Monoclinic TeAsI from first principles

This crystal was modelled from TeAsI (P21/m; itself a constructed crystal) by rearranging the Te and I atoms into a pattern of space group Pm, then relaxing it anew from a structure of space group C2/m.

We optimised the atoms and lattice with plane-wave HSE06+D3 in VASP, keeping the symmetry. For comparison we relaxed it with r2SCAN+D3(BJ) (VASP).

Computing times, on virtual CPUs of a shared Intel Xeon server
Method | k-points | One run
HSE06+D3 (VASP) | 3×3×3 | 7.8 min on 1 CPU
r2SCAN+D3(BJ) (VASP) | 6×6×6 | 4.5 min on 1 CPU
SCAN (VASP) | 6×6×6 | 3.9 min on 1 CPU
sX-LDA (VASP) | 4×4×4 | 8 min on 16 CPUs
RPA@r2SCAN (VASP) | n/a | 1.8 h on 16 CPUs
One run is the wall time to compute the 6-atom cell from scratch, at fixed geometry with those k-points, plus any analysis of its bands, orbitals and charges, which differs between methods. Semilocal runs correct the energies, forces and stresses of HSE06+D3 (VASP) and sX-LDA (VASP) for a coarse k-mesh, and a single run's time leaves them out. The RPA's time for a cell covers about twenty starts of its program, on the primitive cell and several k-meshes, which count as one run.

Spin-orbit coupling is left out of the properties listed below, though the crystal holds I and Te. The formation energy's elemental references include the I2 molecule. HSE06+D3 (VASP): In tests on layered crystals, this functional mostly had a layer's own lattice within 1%, but put the layers 2 to 3% too far apart. The HSE06+D3 k-mesh is coarse, which can put its gap about 0.1 eV off.

The crystal is monoclinic (C2/m). Its primitive cell in JSON:
{"lattice_angstrom": [[0.0, -4.0369, 0.0], [-6.8182, 2.0185, -0.0106], [-0.9193, 2.0185, -6.9741]], "species": ["As", "As", "Te", "Te", "I", "I"], "fractional": [[0.8734, 0.2395, 0.5074], [0.1266, 0.7605, 0.4926], [0.8029, 0.8897, 0.716], [0.1971, 0.1103, 0.284], [0.576, 0.3563, 0.7956], [0.424, 0.6437, 0.2044]]}

At 0 K, rev-vdW-DF2 in the program Quantum ESPRESSO finds no imaginary vibration at the zone centre. The RPA's numerical error is about 5 meV per atom in a crystal with a clear gap and 15 in one without, or at times three times that, so it doesn't resolve smaller differences. In RPA@r2SCAN (VASP), at the HSE06+D3 geometry, this crystal's formation energy from the elements is −0.197 eV/atom, and another structure, of space group P21/m, lies 11 meV/atom higher.

Method | Band gap (eV) | Formation energy (eV/atom) | Volume per atom (Å³) | Bulk modulus (GPa)
HSE06+D3 | 0.92 | n/a | 31.99 | 16
r2SCAN+D3(BJ) | 0.66 | −0.239 | 31.95 | 21

In HSE06+D3 the gap is indirect. Local-orbital vdW-DF in the program SIESTA disagrees on the volume per atom, giving 37.11 Å³. All-electron LDA in the program Elk disagrees on the band gap, giving 0.40 eV.